Relaxed structures: Zr2WMo3

In Zr2WMo3, every Mo atom was replaced by Ti, V or Ta. Each began in the structure of Zr2WMo3, and the atoms and the lattice relaxed within its symmetry.

Zr2WMo3 (R-3m), relaxed in rev-vdW-DF2 (VASP):
{"group": "R-3m", "cell": {"a": 5.346, "c": 13.184}, "sites": [["Mo", "9d", 0, 0.5, 0.5], ["W", "3a", 0, 0, 0], ["Zr", "6c", 0, 0, 0.3751]]}

Zr2WMo3 (R-3m), relaxed in vdW-DF2 (VASP):
{"group": "R-3m", "cell": {"a": 5.478, "c": 13.518}, "sites": [["Mo", "9d", 0, 0.5, 0.5], ["W", "3a", 0, 0, 0], ["Zr", "6c", 0, 0, 0.3751]]}

Zr2WMo3 (R-3m), relaxed in r2SCAN+rVV10+SOC (our DFT code):
{"group": "R-3m", "cell": {"a": 5.349, "c": 13.193}, "sites": [["Mo", "9d", 0, 0.5, 0.5], ["W", "3a", 0, 0, 0], ["Zr", "6c", 0, 0, 0.375]]}

Zr2WTi3 (R-3m), relaxed in PBEsol (our DFT code):
{"group": "R-3m", "cell": {"a": 5.572, "c": 12.242}, "sites": [["Ti", "9d", 0, 0.5, 0.5], ["W", "3a", 0, 0, 0], ["Zr", "6c", 0, 0, 0.3751]]}

Zr2WTi3 (R-3m), relaxed in rev-vdW-DF2 (VASP):
{"group": "R-3m", "cell": {"a": 5.602, "c": 12.298}, "sites": [["Ti", "9d", 0, 0.5, 0.5], ["W", "3a", 0, 0, 0], ["Zr", "6c", 0, 0, 0.375]]}

Zr2WTi3 (R-3m), relaxed in vdW-DF2 (VASP):
{"group": "R-3m", "cell": {"a": 5.73, "c": 12.631}, "sites": [["Ti", "9d", 0, 0.5, 0.5], ["W", "3a", 0, 0, 0], ["Zr", "6c", 0, 0, 0.3753]]}

Zr2WTi3 (R-3m), relaxed in r2SCAN+rVV10+SOC (our DFT code):
{"group": "R-3m", "cell": {"a": 5.661, "c": 12.196}, "sites": [["Ti", "9d", 0, 0.5, 0.5], ["W", "3a", 0, 0, 0], ["Zr", "6c", 0, 0, 0.376]]}

Zr2WTi3 (R-3m), relaxed in HSE06 (our DFT code):
{"group": "R-3m", "cell": {"a": 5.713, "c": 12.065}, "sites": [["Ti", "9d", 0, 0.5, 0.5], ["W", "3a", 0, 0, 0], ["Zr", "6c", 0, 0, 0.3774]]}

Zr2WV3 (R-3m), relaxed in rev-vdW-DF2 (VASP):
{"group": "R-3m", "cell": {"a": 5.271, "c": 12.539}, "sites": [["V", "9d", 0, 0.5, 0.5], ["W", "3a", 0, 0, 0], ["Zr", "6c", 0, 0, 0.3749]]}

Zr2WV3 (R-3m), relaxed in vdW-DF2 (VASP):
{"group": "R-3m", "cell": {"a": 5.386, "c": 12.878}, "sites": [["V", "9d", 0, 0.5, 0.5], ["W", "3a", 0, 0, 0], ["Zr", "6c", 0, 0, 0.375]]}

Zr2WV3 (R-3m), relaxed in r2SCAN+rVV10+SOC (our DFT code):
{"group": "R-3m", "cell": {"a": 5.316, "c": 12.367}, "sites": [["V", "9d", 0, 0.5, 0.5], ["W", "3a", 0, 0, 0], ["Zr", "6c", 0, 0, 0.3745]]}

Zr2WTa3 (R-3m), relaxed in PBEsol (our DFT code):
{"group": "R-3m", "cell": {"a": 5.557, "c": 12.977}, "sites": [["Ta", "9d", 0, 0.5, 0.5], ["W", "3a", 0, 0, 0], ["Zr", "6c", 0, 0, 0.3745]]}

Zr2WTa3 (R-3m), relaxed in rev-vdW-DF2 (VASP):
{"group": "R-3m", "cell": {"a": 5.59, "c": 13.027}, "sites": [["Ta", "9d", 0, 0.5, 0.5], ["W", "3a", 0, 0, 0], ["Zr", "6c", 0, 0, 0.3745]]}

Zr2WTa3 (R-3m), relaxed in vdW-DF2 (VASP):
{"group": "R-3m", "cell": {"a": 5.738, "c": 13.311}, "sites": [["Ta", "9d", 0, 0.5, 0.5], ["W", "3a", 0, 0, 0], ["Zr", "6c", 0, 0, 0.3746]]}

Zr2WTa3 (R-3m), relaxed in r2SCAN+rVV10+SOC (our DFT code):
{"group": "R-3m", "cell": {"a": 5.603, "c": 12.955}, "sites": [["Ta", "9d", 0, 0.5, 0.5], ["W", "3a", 0, 0, 0], ["Zr", "6c", 0, 0, 0.3745]]}

Zr2WTa3 (R-3m), relaxed in HSE06 (our DFT code):
{"group": "R-3m", "cell": {"a": 5.665, "c": 12.787}, "sites": [["Ta", "9d", 0, 0.5, 0.5], ["W", "3a", 0, 0, 0], ["Zr", "6c", 0, 0, 0.3739]]}

Zr2WV3 (R-3m), held on the lattice of Zr2WMo3, relaxed in r2SCAN (our DFT code):
{"group": "R-3m", "cell": {"a": 5.363, "c": 13.224}, "sites": [["V", "9d", 0, 0.5, 0.5], ["W", "3a", 0, 0, 0], ["Zr", "6c", 0, 0, 0.3751]]}

Zr2WV3 (R-3m), held on the lattice of Zr2WMo3, relaxed in PBEsol (our DFT code):
{"group": "R-3m", "cell": {"a": 5.32, "c": 13.127}, "sites": [["V", "9d", 0, 0.5, 0.5], ["W", "3a", 0, 0, 0], ["Zr", "6c", 0, 0, 0.375]]}

Zr2WV3 (R-3m), held on the lattice of Zr2WMo3, relaxed in rev-vdW-DF2 (VASP):
{"group": "R-3m", "cell": {"a": 5.346, "c": 13.184}, "sites": [["V", "9d", 0, 0.5, 0.5], ["W", "3a", 0, 0, 0], ["Zr", "6c", 0, 0, 0.375]]}

Zr2WV3 (R-3m), held on the lattice of Zr2WMo3, relaxed in vdW-DF2 (VASP):
{"group": "R-3m", "cell": {"a": 5.478, "c": 13.518}, "sites": [["V", "9d", 0, 0.5, 0.5], ["W", "3a", 0, 0, 0], ["Zr", "6c", 0, 0, 0.3753]]}

Zr2WV3 (R-3m), held on the lattice of Zr2WMo3, relaxed in r2SCAN+rVV10+SOC (our DFT code):
{"group": "R-3m", "cell": {"a": 5.349, "c": 13.193}, "sites": [["V", "9d", 0, 0.5, 0.5], ["W", "3a", 0, 0, 0], ["Zr", "6c", 0, 0, 0.3751]]}

Zr2WV3 (R-3m), held on the lattice of Zr2WMo3, relaxed in HSE06 (our DFT code):
{"group": "R-3m", "cell": {"a": 5.346, "c": 13.189}, "sites": [["V", "9d", 0, 0.5, 0.5], ["W", "3a", 0, 0, 0], ["Zr", "6c", 0, 0, 0.3754]]}
